CoFe6Ni7 (P4/mmm)

This crystal was built from MnFe6Ni7 (P4/mmm; itself made from NiFe by substitution) by replacing Mn by Co.

How was it computed?
The geometry is from PBEsol (VASP, 500 eV cutoff) under symmetry constraints. Single-point runs followed with r2SCAN (VASP). Values from the machine-learned potential PET-OMat-S follow a separate relaxation.

Computing times, on virtual CPUs of a shared Intel Xeon server
Method | k-points | One run
PBEsol (VASP) | 12×12×1 | 3.6 min on 12 CPUs
r2SCAN (VASP) | 12×12×1 | 13 min on 12 CPUs
PET-OMat-S | n/a | under 1 s on 1 CPU
One run is the wall time to compute the 14-atom cell from scratch, at fixed geometry with those k-points, plus any analysis of its bands, orbitals and charges, which differs between methods.

The density of states is a broadened average over interpolated bands, and can be 20% or more from the value at the Fermi level itself. The spins were started parallel, and another order may lie lower.

Where are the atoms?
{"space_group": "P4/mmm (No. 123)", "abc_angstrom": [2.456, 2.456, 24.814], "angles": [90, 90, 90], "sites": [["Co", "1a", 0, 0, 0], ["Fe", "2g", 0, 0, 0.1424], ["Fe", "2g", 0, 0, 0.2853], ["Fe", "2g", 0, 0, 0.4284], ["Ni", "2h", 0.5, 0.5, 0.07], ["Ni", "2h", 0.5, 0.5, 0.2137], ["Ni", "2h", 0.5, 0.5, 0.3569], ["Ni", "1d", 0.5, 0.5, 0.5]]}

What does the calculation predict?
Property | PBEsol | PET-OMat-S | r2SCAN
Formation energy (eV/atom) | −0.042 | −0.052 | n/a
Spin moment per atom (μB) | 1.50 | n/a | 1.67
Volume per atom (Å³) | 10.69 | 11.14 | n/a
Bulk modulus (GPa) | n/a | 174 | n/a
Density of states within 0.4 eV of E_F (states/eV per atom) | 0.89 | n/a | 0.61

It has no band gap in PBEsol, and the states at the Fermi level are mainly Fe d and Ni d.

What is known of its stability?
At 0 K, PET-OMat-S finds no imaginary vibration at the zone centre.